Relaxed structures: Si

Biaxial strain was applied to pure Si in the (010) plane. Positive strain is tensile. The atoms and the rest of the lattice relaxed, so that the only stress is the imposed one.

Si (Cmcm), relaxed in SCAN+rVV10 (VASP):
{"group": "Cmcm", "cell": {"a": 3.815, "b": 10.669, "c": 12.625}, "sites": [["Si", "8f", 0, 0.0289, 0.5907], ["Si", "8f", 0, 0.2428, 0.555], ["Si", "8f", 0, 0.4288, 0.6572]]}

Si (Cmcm), -1% biaxial strain in the (010) plane, relaxed in HSE06 (our DFT code):
{"group": "Cmcm", "cell": {"a": 3.79, "b": 10.735, "c": 12.559}, "sites": [["Si", "8f", 0, 0.0289, 0.5908], ["Si", "8f", 0, 0.2424, 0.5554], ["Si", "8f", 0, 0.428, 0.6571]]}

Si (Cmcm), -1% biaxial strain in the (010) plane, relaxed in PBEsol (VASP):
{"group": "Cmcm", "cell": {"a": 3.788, "b": 10.744, "c": 12.53}, "sites": [["Si", "8f", 0, 0.0292, 0.591], ["Si", "8f", 0, 0.2426, 0.5556], ["Si", "8f", 0, 0.4281, 0.657]]}

Si (Cmcm), -1% biaxial strain in the (010) plane, relaxed in r2SCAN (our DFT code):
{"group": "Cmcm", "cell": {"a": 3.794, "b": 10.759, "c": 12.558}, "sites": [["Si", "8f", 0, 0.0291, 0.5909], ["Si", "8f", 0, 0.2423, 0.5556], ["Si", "8f", 0, 0.4281, 0.6571]]}

Si (Cmcm), -1% biaxial strain in the (010) plane, relaxed in LDA (our DFT code):
{"group": "Cmcm", "cell": {"a": 3.763, "b": 10.685, "c": 12.445}, "sites": [["Si", "8f", 0, 0.0293, 0.5911], ["Si", "8f", 0, 0.2426, 0.5557], ["Si", "8f", 0, 0.4281, 0.657]]}

Si (Cmcm), -1% biaxial strain in the (010) plane, relaxed in SCAN+rVV10 (VASP):
{"group": "Cmcm", "cell": {"a": 3.777, "b": 10.712, "c": 12.499}, "sites": [["Si", "8f", 0, 0.0292, 0.5911], ["Si", "8f", 0, 0.2424, 0.5557], ["Si", "8f", 0, 0.4281, 0.6571]]}

Si (Cmcm), -0.5% biaxial strain in the (010) plane, relaxed in HSE06 (our DFT code):
{"group": "Cmcm", "cell": {"a": 3.81, "b": 10.713, "c": 12.622}, "sites": [["Si", "8f", 0, 0.0287, 0.5906], ["Si", "8f", 0, 0.2426, 0.5551], ["Si", "8f", 0, 0.4283, 0.6572]]}

Si (Cmcm), -0.5% biaxial strain in the (010) plane, relaxed in PBEsol (VASP):
{"group": "Cmcm", "cell": {"a": 3.807, "b": 10.721, "c": 12.593}, "sites": [["Si", "8f", 0, 0.029, 0.5908], ["Si", "8f", 0, 0.2428, 0.5552], ["Si", "8f", 0, 0.4285, 0.6571]]}

Si (Cmcm), -0.5% biaxial strain in the (010) plane, relaxed in r2SCAN (our DFT code):
{"group": "Cmcm", "cell": {"a": 3.813, "b": 10.738, "c": 12.621}, "sites": [["Si", "8f", 0, 0.0289, 0.5908], ["Si", "8f", 0, 0.2425, 0.5553], ["Si", "8f", 0, 0.4284, 0.6572]]}

Si (Cmcm), -0.5% biaxial strain in the (010) plane, relaxed in LDA (our DFT code):
{"group": "Cmcm", "cell": {"a": 3.782, "b": 10.661, "c": 12.508}, "sites": [["Si", "8f", 0, 0.0291, 0.5909], ["Si", "8f", 0, 0.2428, 0.5553], ["Si", "8f", 0, 0.4285, 0.6571]]}

Si (Cmcm), -0.5% biaxial strain in the (010) plane, relaxed in SCAN+rVV10 (VASP):
{"group": "Cmcm", "cell": {"a": 3.796, "b": 10.69, "c": 12.562}, "sites": [["Si", "8f", 0, 0.0291, 0.5909], ["Si", "8f", 0, 0.2426, 0.5554], ["Si", "8f", 0, 0.4284, 0.6572]]}

Si (Cmcm), +0.5% biaxial strain in the (010) plane, relaxed in HSE06 (our DFT code):
{"group": "Cmcm", "cell": {"a": 3.848, "b": 10.671, "c": 12.749}, "sites": [["Si", "8f", 0, 0.0283, 0.5903], ["Si", "8f", 0, 0.2429, 0.5544], ["Si", "8f", 0, 0.4289, 0.6573]]}

Si (Cmcm), +0.5% biaxial strain in the (010) plane, relaxed in PBEsol (VASP):
{"group": "Cmcm", "cell": {"a": 3.845, "b": 10.675, "c": 12.72}, "sites": [["Si", "8f", 0, 0.0286, 0.5905], ["Si", "8f", 0, 0.2432, 0.5545], ["Si", "8f", 0, 0.4291, 0.6573]]}

Si (Cmcm), +0.5% biaxial strain in the (010) plane, relaxed in r2SCAN (our DFT code):
{"group": "Cmcm", "cell": {"a": 3.851, "b": 10.696, "c": 12.748}, "sites": [["Si", "8f", 0, 0.0285, 0.5904], ["Si", "8f", 0, 0.2429, 0.5546], ["Si", "8f", 0, 0.429, 0.6573]]}

Si (Cmcm), +0.5% biaxial strain in the (010) plane, relaxed in LDA (our DFT code):
{"group": "Cmcm", "cell": {"a": 3.821, "b": 10.615, "c": 12.634}, "sites": [["Si", "8f", 0, 0.0287, 0.5905], ["Si", "8f", 0, 0.2432, 0.5546], ["Si", "8f", 0, 0.4291, 0.6573]]}

Si (Cmcm), +0.5% biaxial strain in the (010) plane, relaxed in SCAN+rVV10 (VASP):
{"group": "Cmcm", "cell": {"a": 3.834, "b": 10.648, "c": 12.688}, "sites": [["Si", "8f", 0, 0.0287, 0.5905], ["Si", "8f", 0, 0.243, 0.5547], ["Si", "8f", 0, 0.4291, 0.6573]]}

Si (Cmcm), +1% biaxial strain in the (010) plane, relaxed in HSE06 (our DFT code):
{"group": "Cmcm", "cell": {"a": 3.867, "b": 10.65, "c": 12.812}, "sites": [["Si", "8f", 0, 0.0282, 0.5901], ["Si", "8f", 0, 0.2431, 0.5541], ["Si", "8f", 0, 0.4292, 0.6573]]}

Si (Cmcm), +1% biaxial strain in the (010) plane, relaxed in PBEsol (VASP):
{"group": "Cmcm", "cell": {"a": 3.865, "b": 10.652, "c": 12.783}, "sites": [["Si", "8f", 0, 0.0284, 0.5903], ["Si", "8f", 0, 0.2434, 0.5542], ["Si", "8f", 0, 0.4294, 0.6573]]}

Si (Cmcm), +1% biaxial strain in the (010) plane, relaxed in r2SCAN (our DFT code):
{"group": "Cmcm", "cell": {"a": 3.87, "b": 10.676, "c": 12.811}, "sites": [["Si", "8f", 0, 0.0284, 0.5903], ["Si", "8f", 0, 0.2431, 0.5542], ["Si", "8f", 0, 0.4293, 0.6573]]}

Si (Cmcm), +1% biaxial strain in the (010) plane, relaxed in LDA (our DFT code):
{"group": "Cmcm", "cell": {"a": 3.84, "b": 10.593, "c": 12.697}, "sites": [["Si", "8f", 0, 0.0285, 0.5904], ["Si", "8f", 0, 0.2434, 0.5543], ["Si", "8f", 0, 0.4294, 0.6573]]}

Si (Cmcm), +1% biaxial strain in the (010) plane, relaxed in SCAN+rVV10 (VASP):
{"group": "Cmcm", "cell": {"a": 3.853, "b": 10.628, "c": 12.751}, "sites": [["Si", "8f", 0, 0.0286, 0.5904], ["Si", "8f", 0, 0.2432, 0.5544], ["Si", "8f", 0, 0.4293, 0.6573]]}

Si (Cmcm), +1% biaxial strain in the (010) plane, other dimensions held, relaxed in HSE06 (our DFT code):
{"group": "Cmcm", "cell": {"a": 3.867, "b": 10.692, "c": 12.812}, "sites": [["Si", "8f", 0, 0.0282, 0.5901], ["Si", "8f", 0, 0.2429, 0.5541], ["Si", "8f", 0, 0.4291, 0.6572]]}

Si (Cmcm), +1% biaxial strain in the (010) plane, other dimensions held, relaxed in PBEsol (VASP):
{"group": "Cmcm", "cell": {"a": 3.865, "b": 10.698, "c": 12.783}, "sites": [["Si", "8f", 0, 0.0285, 0.5903], ["Si", "8f", 0, 0.2432, 0.5543], ["Si", "8f", 0, 0.4292, 0.6572]]}

Si (Cmcm), +1% biaxial strain in the (010) plane, other dimensions held, relaxed in r2SCAN (our DFT code):
{"group": "Cmcm", "cell": {"a": 3.87, "b": 10.717, "c": 12.811}, "sites": [["Si", "8f", 0, 0.0284, 0.5902], ["Si", "8f", 0, 0.2429, 0.5543], ["Si", "8f", 0, 0.4292, 0.6572]]}

Si (Cmcm), +1% biaxial strain in the (010) plane, other dimensions held, relaxed in LDA (our DFT code):
{"group": "Cmcm", "cell": {"a": 3.84, "b": 10.638, "c": 12.697}, "sites": [["Si", "8f", 0, 0.0285, 0.5903], ["Si", "8f", 0, 0.2432, 0.5544], ["Si", "8f", 0, 0.4292, 0.6572]]}

Si (Cmcm), +1% biaxial strain in the (010) plane, other dimensions held, relaxed in SCAN+rVV10 (VASP):
{"group": "Cmcm", "cell": {"a": 3.853, "b": 10.669, "c": 12.751}, "sites": [["Si", "8f", 0, 0.0286, 0.5903], ["Si", "8f", 0, 0.2431, 0.5544], ["Si", "8f", 0, 0.4292, 0.6572]]}
